Sn4GeS5Se5 (P3m1)

The starting structure is that of SnSe2 (P-3m1), with 1/2 of the Se replaced by S and 1/5 of the Sn replaced by Ge in one ordered arrangement.

The geometry is from PBE+D3(BJ) (GPAW, 550 eV cutoff) under symmetry constraints. Single-point runs followed with r2SCAN+rVV10 (VASP). Values from the machine-learned potential PET-OMat-S+D3(BJ) follow a separate relaxation.

Computing times, on virtual CPUs of a shared server
Method | k-points | One run
PBE+D3(BJ) (GPAW) | 8×8×1 | 2.7 min on 4 CPUs
r2SCAN+rVV10 (VASP) | 8×8×1 | not given
PET-OMat-S+D3(BJ) | n/a | under 1 s on 1 CPU
One run is the wall time to compute the 15-atom cell from scratch, at fixed geometry with those k-points, plus any analysis of its bands, orbitals and charges, which differs between methods.

The formation energy's elemental references include the S8 molecule.

data_Sn4GeS5Se5
_symmetry_space_group_name_H-M 'P3m1'
_symmetry_Int_Tables_number 156
_cell_length_a 3.705
_cell_length_b 3.705
_cell_length_c 29.347
_cell_angle_alpha 90
_cell_angle_beta 90
_cell_angle_gamma 120
loop_
_atom_site_label
_atom_site_fract_x
_atom_site_fract_y
_atom_site_fract_z
S1 0.6667 0.3333 0.1537
S2 0.3333 0.6667 0.2536
S3 0.6667 0.3333 0.5478
S4 0.3333 0.6667 0.4575
S5 0.3333 0.6667 0.8476
Ge1 0 0 0.593
Se1 0.3333 0.6667 0.0562
Se2 0.6667 0.3333 0.352
Se3 0.6667 0.3333 0.7419
Se4 0.3333 0.6667 0.643
Se5 0.6667 0.3333 0.945
Sn1 0 0 0.0005
Sn2 0 0 0.2036
Sn3 0 0 0.4074
Sn4 0 0 0.7974

Property | PBE+D3(BJ) | PET-OMat-S+D3(BJ) | r2SCAN+rVV10
Band gap (eV) | 0.10 | n/a | 0.32
Formation energy (eV/atom) | −0.398 | −0.393 | n/a
Volume per atom (Å³) | 23.26 | 23.48 | n/a
Bulk modulus (GPa) | n/a | 35 | n/a

At 0 K, PET-OMat-S+D3(BJ) finds no imaginary vibration in a supercell of 60 atoms.